Mg2CrPO6 (Cmcm)

The starting structure is that of Mg2BiPO6 (Cmcm), with Bi replaced by Cr.

VASP relaxed the atoms and the lattice in PBE+U, with PBE PAW potentials (O, Mg, P, Cr_pv), a 520 eV cutoff, Gaussian smearing of 0.05 eV, U = 3.7 eV on Cr d and 4×4×4 k-points along the computed cell's own vectors. r2SCAN was run once at that geometry, with no U, from the same starting spins. Its potential for Cr has the 3p shell in the core. The spins are collinear and spin–orbit coupling is left out, so no moment has an orbital part. An atom's moment is the part within a sphere round it, so the atoms' moments needn't add up to the cell's. In a test, such moments on V to Ni lay typically 0.2 to 0.4 μB from measured ordered moments. In a test, a search of spin orders like the one below ended with antiparallel spins for three in four known antiferromagnets, and with parallel ones for seven in eight ferromagnets.

Computing times, on virtual CPUs of a shared Intel Xeon server
Method | k-points | Work | Runs | Total CPU time
PBE+U (VASP) | 4×4×4 | 1 cell of 20 atoms, relaxed | 7 | 60 min
r2SCAN (VASP) | 4×4×4 | 1 cell of 20 atoms, fixed geometry | 1 | 35 min
A total includes any relaxation, mostly from another method's geometry, and further runs for band edges, spin states, other properties or references, whose cells and meshes can differ.

A machine-learned potential finds that the relaxed structure, once disturbed, distorts and gains about 7 meV per atom or more. The PBE+U formation energy is against the pure elements, each relaxed by the same method but with no U on Cr. It includes the fitted corrections of Wang et al. (2021) that the Materials Project uses: −0.687 eV for each O and −1.999 eV for each Cr. In a test on known compounds, such values lay typically 0.05 eV per atom from measured enthalpies, and over 0.18 in one case of ten. It doesn't show whether the crystal is stable against other compounds.

The crystal is orthorhombic (Cmcm). Its 20-atom cell in extended XYZ format, in Å:
20
Lattice="3.9738 -6.031 0 3.9738 6.031 0 0 0 5.2501" pbc="T T T"
O 5.302 0 0
O 3.974 -4.541 2.659
O 2.698 2.784 1.313
O 5.249 -2.784 3.938
O 5.302 0 2.625
O 5.249 2.784 1.313
O 2.646 0 0
O 2.646 0 2.625
O 3.974 4.541 0.034
O 2.698 -2.784 3.938
O 3.974 -4.541 5.216
O 3.974 4.541 2.591
Mg 1.531 1.244 1.313
Mg 6.417 1.244 1.313
Mg 6.417 -1.244 3.938
Mg 1.531 -1.244 3.938
P 3.974 3.622 1.313
P 3.974 -3.622 3.938
Cr 3.974 0.509 3.938
Cr 3.974 -0.509 1.313

Spin moments in μB, in the same order of atoms:
PBE+U: 0.00 0.00 0.00 0.00 0.00 0.00 0.00 0.00 0.00 0.00 0.00 0.00 0.00 0.00 0.00 0.00 0.00 0.00 2.91 −2.91
r2SCAN: 0.00 0.00 0.00 0.00 0.00 0.00 0.00 0.00 0.00 0.00 0.00 0.00 0.00 0.00 0.00 0.00 0.00 0.00 2.85 −2.85

Net spin moment of the 20-atom cell: PBE+U gives 0.00 μB, r2SCAN gives 0.00 μB
Formation energy: PBE+U gives −2.698 eV/atom
Volume: PBE+U gives 12.58 Å³ per atom

In PBE+U the state given has antiparallel spins that cancel, and a gap at the computed k-points. Its spins started with sizes of 4 μB on Cr. The crystal was first relaxed from a start with parallel spins, and one other pattern of signs was then tried at that geometry. That lay 21 meV per atom of Cr below the first state, so it was relaxed in its turn and is the one given. The first had parallel spins, with a net moment of 6.00 μB for this cell. An order that wasn't tried may lie lower. The relaxation kept the symmetry of the atoms and their starting spins. Any distortions of under 0.02 Å were then averaged out.